Computed properties of TiPdNi2Si4 (Pm)

TiPdNi2Si4 was modelled from PtPdNi2Si4 (Pm; itself made from NiSi by substitution) by replacing Pt by Ti.

Structure relaxed by PBEsol in the program VASP.

Computing times, on virtual CPUs of a shared server
Method | k-points | One run
PBEsol (VASP) | 7×11×7 | 4.5 min on 2 CPUs
One run is the wall time to compute the 8-atom cell from scratch, at fixed geometry with those k-points, plus any analysis of its bands, orbitals and charges, which differs between methods.

The cell's proportions changed by 27% as it relaxed. The density of states is a broadened average over interpolated bands, and can be 20% or more from the value at the Fermi level itself. The properties listed below are for a state with no moment on Ni.

Formation energy (eV/atom): PBEsol gives −0.519
Volume per atom (Å³): PBEsol gives 13.21
Density of states at E_F (states/eV per atom): PBEsol gives 0.48

It has no band gap in PBEsol, and the states at the Fermi level are mainly Ti d and Ni d. The machine-learned potential SevenNet-l3i5 has no result, as it relaxes the crystal to another structure.

Monoclinic, Pm (No. 6), with a = 5.702 Å, b = 2.939 Å, c = 6.306 Å, β = 90.8°
Si 1b (0.821, 1/2, 0.472), 1a (0.173, 0, 0.578), 1b (0.331, 1/2, 0.026), 1a (0.686, 0, 0.914)
Ni 1b (0.491, 1/2, 0.688), 1b (0.994, 1/2, 0.818)
Pd 1a (0.499, 0, 0.312)
Ti 1a (0.007, 0, 0.192)